Triclinic C10H8Br2F2Sb2Ni from first principles

C10H8Br2F2Sb2Ni was modelled from C10H8Br2Cl2N2Pt (P-1) by replacing N by Sb, then replacing Cl by F, then replacing Pt by Ni.

Method
Structure relaxed by rVV10 in our DFT code. Also run on that structure: r2SCAN+rVV10 (VASP).

Computing times, on virtual CPUs of a shared AMD EPYC server
Method | k-points | One run
rVV10 (our DFT code) | 8×4×3 | 2.2 min on 2 CPUs
r2SCAN+rVV10 (VASP) | 8×4×3 | not given
HSE06 (our DFT code) | 8×4×3 | 2.9 min on 12 CPUs
PBEsol+DMFT (w2dynamics) | 10×4×4 | not given
One run is the wall time to compute the 25-atom cell from scratch, at fixed geometry with those k-points, plus any analysis of its bands, orbitals and charges, which differs between methods. DMFT's k-points and times are for primitive cells, which can have fewer atoms, and one run covers its bands and all the iterations of its loop.

The formation energy's elemental references include the Br2 molecule and diamond-cubic C. The density of states is a broadened average over interpolated bands, and can be 20% or more from the value at the Fermi level itself. The spins were started parallel, and another order may lie lower.

Structure
Triclinic, P-1 (No. 2), with a = 3.819 Å, b = 8.875 Å, c = 9.758 Å, α = 100.0°, β = 91.1°, γ = 90.9°
H 2i (0.246, 0.016, 0.587), 2i (0.388, 0.500, 0.602), 2i (0.337, 0.430, 0.178), 2i (0.228, 0.600, 0.011)
C 2i (0.337, 0.125, 0.648), 2i (0.325, 0.258, 0.596), 2i (0.428, 0.407, 0.660), 2i (0.416, 0.551, 0.206), 2i (0.354, 0.646, 0.110)
Sb 2i (0.511, 0.122, 0.854)
F 2i (0.962, 0.186, 0.116)
Br 2i (0.148, 0.242, 0.404)
Ni 1a (0, 0, 0)

Properties
Method | Formation energy (eV/atom) | Spin moment per atom (μB) | Volume per atom (Å³) | Density of states within 0.4 eV of E_F (states/eV per atom)
rVV10 | −0.100 | 0.04 | 13.02 | 0.17
r2SCAN+rVV10 | n/a | 0.08 | n/a | 0.06

It has no band gap in rVV10, and the states at the Fermi level are mainly C p and Ni d. Dynamical mean-field theory (PBEsol+DMFT in w2dynamics; U = 8.9 eV and J = 0.93 eV on Ni d; a static U of 3 eV on Br p and 12 eV on F p and 2 eV on Sb p) describes the paramagnet at 600 K. Such results depend on U and J, and some true Mott insulators stay metals. The paramagnet is a metal whose quasiparticles are damped, so its mass enhancement is rough. It has a mass enhancement of 2.5 and unscreened d moments of up to 0.9 μB.